Relaxed structures: Hf2TiN2O3

One point defect at a time was put into Hf2TiN2O3: O vacancy (site 1 of 4); Hf vacancy (site 2 of 3). The perfect cell has 48 atoms. Its lattice was held, and the atoms relaxed.

Hf2TiN2O3 (Amm2), relaxed in PBEsol:
{"group": "Amm2", "cell": {"a": 10.404, "b": 3.93, "c": 10.187}, "sites": [["Hf", "2a", 0, 0, 0.1943], ["Hf", "2b", 0.5, 0, 0.8066], ["Hf", "4c", 0.3008, 0, 0.1428], ["N", "4c", 0.1722, 0, 0.3104], ["N", "4c", 0.3212, 0, 0.7028], ["O", "2a", 0, 0, 0.7568], ["O", "2b", 0.5, 0, 0.2401], ["O", "4c", 0.1325, 0, 0.0376], ["O", "4c", 0.3636, 0, 0.9532], ["Ti", "4c", 0.1961, 0, 0.8544]]}

A neutral O vacancy (site 1 of 4) in Hf2TiN2O3 (Amm2), 48-atom cell, relaxed in PBEsol:
{"group": "Amm2", "cell": {"a": 10.404, "b": 11.789, "c": 10.187}, "sites": [["Hf", "2a", 0, 0, 0.1934], ["Hf", "2b", 0.5, 0, 0.8052], ["Hf", "4c", 0.3, 0, 0.1407], ["Hf", "4d", 0, 0.1672, 0.6945], ["Hf", "4e", 0.5, 0.1663, 0.3087], ["Hf", "8f", 0.3015, 0.1679, 0.644], ["N", "4c", 0.1718, 0, 0.3097], ["N", "4c", 0.3215, 0, 0.701], ["N", "8f", 0.1729, 0.1676, 0.8101], ["N", "8f", 0.3244, 0.1641, 0.2034], ["O", "2a", 0, 0, 0.7556], ["O", "4c", 0.1314, 0, 0.0358], ["O", "4c", 0.363, 0, 0.9512], ["O", "4d", 0, 0.1662, 0.2569], ["O", "4e", 0.5, 0.1676, 0.7408], ["O", "8f", 0.1328, 0.1677, 0.5379], ["O", "8f", 0.3631, 0.166, 0.4541], ["Ti", "4c", 0.1964, 0, 0.8533], ["Ti", "8f", 0.1966, 0.1654, 0.3556]]}

A neutral Hf vacancy (site 2 of 3) in Hf2TiN2O3 (Amm2), 48-atom cell, spin-polarized, relaxed in PBEsol:
47
Lattice="0 -5.8943 5.0937 0 5.8943 5.0937 -10.4039 0 0" pbc="T T T"
O -9.195 0 0.275
O -1.406 0 0.368
Hf -3.163 0 1.437
Hf -10.32 0 1.889
N -3.331 -1.969 2.061
N -7.173 -1.929 2.136
N -7.173 1.929 2.136
N -3.331 1.969 2.061
O -10.36 -1.953 2.613
O -5.068 0 2.563
O -10.36 1.953 2.613
Hf -5.234 -1.908 3.122
N -1.769 0 3.136
Hf -5.234 1.908 3.122
N -8.545 0 3.228
Ti -8.358 -2.007 3.605
Ti -2.043 -1.946 3.609
Ti -2.043 1.946 3.609
Ti -8.358 2.007 3.605
O -6.603 -2.077 4.633
O -3.778 -1.941 4.603
O -3.778 1.941 4.603
O -6.603 2.077 4.633
O -1.382 -1.975 5.48
O -9.034 -1.898 5.502
O -9.034 1.898 5.502
O -1.382 1.975 5.48
Hf -7.268 -1.957 6.534
Hf -3.147 -1.969 6.536
Hf -7.268 1.957 6.534
Hf -3.147 1.969 6.536
Hf -0.003 -1.955 7.066
N -7.022 0 7.051
Hf -0.003 1.955 7.066
N -3.326 0 7.15
O -5.224 -1.992 7.505
O -5.224 1.992 7.505
O -0.129 0 7.661
Hf -5.22 0 8.212
N -1.799 -1.988 8.257
N -8.586 -1.944 8.275
N -8.586 1.944 8.275
N -1.799 1.988 8.257
Ti -2.006 0 8.702
Ti -8.234 0 8.943
O -6.595 0 9.669
O -3.776 0 9.69
